Relaxed structures: WMo3N2

One point defect at a time was put into WMo3N2: W vacancy (site 1 of 2); C interstitial. The perfect cell has 24 atoms. Its lattice was held, and the atoms relaxed.

WMo3N2 (Pmm2), relaxed in LDA (VASP):
{"group": "Pmm2", "cell": {"a": 4.212, "b": 4.214, "c": 7.88}, "sites": [["Mo", "1a", 0, 0, 0.7591], ["Mo", "1b", 0, 0.5, 0.5125], ["Mo", "1c", 0.5, 0, 0.0119], ["Mo", "1c", 0.5, 0, 0.4883], ["Mo", "1d", 0.5, 0.5, 0.2669], ["Mo", "1d", 0.5, 0.5, 0.7411], ["N", "1a", 0, 0, 0.4968], ["N", "1b", 0, 0.5, 0.2494], ["N", "1c", 0.5, 0, 0.7495], ["N", "1d", 0.5, 0.5, 0.0042], ["W", "1a", 0, 0, 0.2347], ["W", "1b", 0, 0.5, 0.9855]]}

A neutral W vacancy (site 1 of 2) in WMo3N2 (Pmm2), 24-atom cell, relaxed in LDA (VASP):
23
Lattice="-4.2116 4.2137 0 -4.2116 -4.2137 0 4.2116 0 7.8798" pbc="T T T"
Mo -6.228 0 0.047
Mo -2.195 0 0.047
N -2.106 -2.107 0.052
N -2.106 2.107 0.052
N -4.212 -2.133 1.947
N -4.212 2.133 1.947
W -4.212 0 1.961
Mo -2.106 -2.107 2.11
Mo -2.106 2.107 2.11
Mo -6.364 0 3.797
Mo -2.059 0 3.797
N 0 0 3.939
Mo 0 -2.081 3.963
N -4.212 0 4.008
Mo 0 2.081 3.963
Mo -2.106 -2.107 5.851
N -2.107 0 5.857
N 2.107 0 5.857
Mo -2.106 2.107 5.851
Mo -4.212 0 6.057
Mo 0 0 6.052
W 0 -2.085 7.789
W 0 2.085 7.789

A neutral C interstitial in WMo3N2 (Pmm2), 24-atom cell, relaxed in LDA (VASP):
25
Lattice="-4.2116 4.2137 0 -4.2116 -4.2137 0 4.2116 0 7.8798" pbc="T T T"
N -2.11 -2.106 0.022
N -2.11 2.113 0.024
Mo -6.321 0.001 0.179
W -4.301 -0.001 1.834
W 0.084 -0.001 1.835
N -4.213 -2.107 1.969
C -2.108 -0.002 1.969
N -4.214 2.106 1.97
Mo -2.108 -2.226 2.117
Mo -2.108 2.221 2.115
Mo -6.318 -0.004 3.753
N -4.215 -0.007 3.922
N 0.003 -0.008 3.923
Mo -2.105 0 3.995
Mo -0.001 -2.113 4.059
Mo -0.003 2.102 4.059
N 2.101 -0.009 5.734
Mo -2.109 -2.141 5.848
Mo -2.109 2.126 5.842
Mo -4.192 -0.004 5.977
Mo -0.029 -0.004 5.975
N -2.111 -0.008 6.07
W -0.003 -2.109 7.754
Mo 2.104 0.006 7.817
W -0.005 2.105 7.754
